Computed properties of Zr3TiV6Ir2 (R3m)

Zr3TiV6Ir2 was modelled from Zr2V3Ir (R-3m) by replacing 25% of the Zr by Ti in an ordered pattern.

r2SCAN: meta-GGA DFT (our DFT code), gave the structure
PBEsol: plane-wave DFT (our DFT code), relaxed for itself
PET-MAD-S 1.6: machine-learned potential, relaxed for itself
BEEF-vdW: plane-wave DFT (VASP), relaxed for itself

Computing times, on virtual CPUs of a shared AMD EPYC server
Method | k-points | One run
r2SCAN (our DFT code) | 7×7×7 | 2.9 min on 1 CPU
PBEsol (our DFT code) | 7×7×7 | 1.9 min on 1 CPU
BEEF-vdW (VASP) | 7×7×7 | not given
r2SCAN+SOC (our DFT code) | 7×7×7 | 2.7 min on 4 CPUs
PET-MAD-S 1.6 | n/a | under 1 s on 1 CPU
One run is the wall time to compute the 12-atom cell from scratch, at fixed geometry with those k-points, plus any analysis of its bands, orbitals and charges, which differs between methods.

BEEF-vdW is a GGA with nonlocal correlation for dispersion forces, fitted with surface chemistry in mind. The density of states is a broadened average over interpolated bands, and can be 20% or more from the value at the Fermi level itself.

data_Zr3TiV6Ir2
_symmetry_space_group_name_H-M 'R3m'
_symmetry_Int_Tables_number 160
_cell_length_a 5.137
_cell_length_b 5.137
_cell_length_c 25.369
_cell_angle_alpha 90
_cell_angle_beta 90
_cell_angle_gamma 120
loop_
_atom_site_label
_atom_site_fract_x
_atom_site_fract_y
_atom_site_fract_z
V1 0.1659 0.3318 0.0843
V2 0.5003 0.0007 0.2489
Ti1 0 0 0.1878
Zr1 0 0 0.6872
Zr2 0 0 0.3116
Zr3 0 0 0.814
Ir1 0 0 0.9999
Ir2 0 0 0.5

Property | r2SCAN | PBEsol | PET-MAD-S 1.6 | BEEF-vdW
Formation energy (eV/atom) | −0.465 | −0.423 | −0.392 | −0.412
Volume per atom (Å³) | 16.11 | 15.72 | 16.30 | 16.30
Bulk modulus (GPa) | 190 | 193 | 145 | n/a
Density of states within 0.4 eV of E_F (states/eV per atom) | 0.75 | 0.87 | n/a | 0.92
Shear modulus (GPa) | 76 | 72 | 54 | n/a
Debye temperature from elasticity (K) | 392 | 380 | 331 | n/a

It has no band gap in r2SCAN.

At 0 K, PBEsol finds no imaginary vibration at the zone centre. Its r2SCAN energy of mixing from Zr2V3Ir and Ti2V3Ir in the R-3m structure is +7 meV/atom.